Computed properties of BeCd2MgSe4 (Pmm2)

BeCd2MgSe4 was derived from BeCd2HgTe4 (Pmm2; itself made from CdTe by substitution) by replacing Te by Se, then replacing Hg by Mg.

Method
The geometry is from PBEsol (VASP, 450 eV cutoff) under symmetry constraints. Single-point runs followed with the hybrid HSE06@PBE (GPAW) and LDA (GPAW). Values from the machine-learned potential PET-OMat-S follow a separate relaxation.

Computing times, on virtual CPUs of a shared server
Method | k-points | One run
PBEsol (VASP) | 6×3×4 | not given
LDA (GPAW) | 6×3×4 | 85 s on 2 CPUs
HSE06@PBE (GPAW) | 3×2×2 | 50 s on 2 CPUs
PET-OMat-S | n/a | under 1 s on 1 CPU
One run is the wall time to compute the 8-atom cell from scratch, at fixed geometry with those k-points, plus any analysis of its bands, orbitals and charges, which differs between methods.

Structure
The crystal is orthorhombic (Pmm2). Its primitive cell in extended XYZ format, in Å:
8
Lattice="4.0659 0 0 0 -8.2468 0 0 0 -5.8407" pbc="T T T"
Be 0 0 -5.785
Cd 2.033 -1.896 -2.906
Cd 2.033 -6.35 -2.906
Se 2.033 0 -1.097
Se 0 -1.866 -4.565
Se 2.033 -4.123 -1.527
Se 0 -6.381 -4.565
Mg 0 -4.123 -0.012

Mg has 4 Se at 2.54 to 2.60 Å; Be has 4 Se at 2.23 to 2.34 Å; Cd has 4 Se at 2.62 Å.

Properties
Property | Method and value
Band gap (eV) | PBEsol gives 1.39, HSE06@PBE gives 2.37, LDA gives 1.26
Formation energy (eV/atom) | PBEsol gives −0.743, PET-OMat-S gives −0.782
Volume per atom (Å³) | PBEsol gives 24.48, PET-OMat-S gives 25.58
Bulk modulus (GPa) | PET-OMat-S gives 49
Harmonic-mean electron mass (m_e) | PBEsol gives 0.135, LDA gives 0.127
Harmonic-mean hole mass (m_e) | PBEsol gives 0.29, LDA gives 0.27

In PBEsol the gap is direct; the valence edge is mainly Se p; the conduction edge is mainly Se s and Cd s.

Stability
At 0 K, PET-OMat-S finds no imaginary vibration in a supercell of 32 atoms.